Orthorhombic ErCoB4 from first principles

The starting structure is Materials Project mp-1213100.

VASP relaxed the atoms and the lattice in PBE, with PBE PAW potentials (B, Co, Er_3), a 520 eV cutoff, Gaussian smearing of 0.1 eV and 5×3×8 k-points along the computed cell's own vectors. The spins are collinear and spin–orbit coupling is left out, so no moment has an orbital part. An atom's moment is the part within a sphere round it, so the atoms' moments needn't add up to the cell's.

Computing times, on virtual CPUs of a shared server
Method | k-points | Work | Runs | Total CPU time
PBE (VASP) | 5×3×8 | 1 cell of 24 atoms, relaxed | 4 | 2 h
A total includes any relaxation, mostly from another method's geometry, and further runs for band edges, spin states, other properties or references, whose cells and meshes can differ.

The 4f electrons of Er are frozen in the core, as in Er³⁺, so no computed moment includes theirs. By Hund's rules the free ion has 9 μB, from spin and orbit together, and a crystal's field can lower that. The PBE formation energy is against the pure elements, each relaxed by the same method, and has no fitted corrections. In a test on known compounds, such values lay typically 0.05 eV per atom from measured enthalpies, and over 0.18 in one case of ten. It doesn't show whether the crystal is stable against other compounds.

The crystal is orthorhombic (Pbam). Its 24-atom cell in POSCAR format:
ErCoB4
1.0
5.8667 0 0
0 11.3635 0
0 0 3.3532
B Co Er
16 4 4
Direct
0.1115 0.5463 0
0.8885 0.4537 0
0.3885 0.0463 0
0.6115 0.9537 0
0.1382 0.9677 0
0.8618 0.0323 0
0.3618 0.4677 0
0.6382 0.5323 0
0.0225 0.6912 0
0.9775 0.3088 0
0.4775 0.1912 0
0.5225 0.8088 0
0.2162 0.8152 0
0.7838 0.1848 0
0.2838 0.3152 0
0.7162 0.6848 0
0.3647 0.9105 0.5
0.6353 0.0895 0.5
0.1353 0.4105 0.5
0.8647 0.5895 0.5
0.3717 0.6499 0.5
0.6283 0.3501 0.5
0.1283 0.1499 0.5
0.8717 0.8501 0.5

Spin moments in μB, without the 4f electrons of Er, in the same order of atoms:
PBE: 0.00 0.00 0.00 0.00 0.00 0.00 0.00 0.00 0.00 0.00 0.00 0.00 0.00 0.00 0.00 0.00 0.00 0.00 0.00 0.00 0.00 0.00 0.00 0.00

Property | Method and value
Net spin moment of the 24-atom cell, without the 4f electrons of Er | PBE gives 0.00 μB
Formation energy | PBE gives −0.616 eV/atom
Volume | PBE gives 9.31 Å³ per atom

In PBE the state given has no atom with a moment of 0.1 μB or more, and no gap or one of under 0.1 eV. Its spins started with sizes of 2.5 μB on Co. The crystal was first relaxed from a start with parallel spins, and two other patterns of signs were then tried at that geometry. Both ended with much the same moments as the first. An order that wasn't tried may lie lower. The relaxation kept the symmetry of the atoms and their starting spins. Any distortions of under 0.02 Å were then averaged out.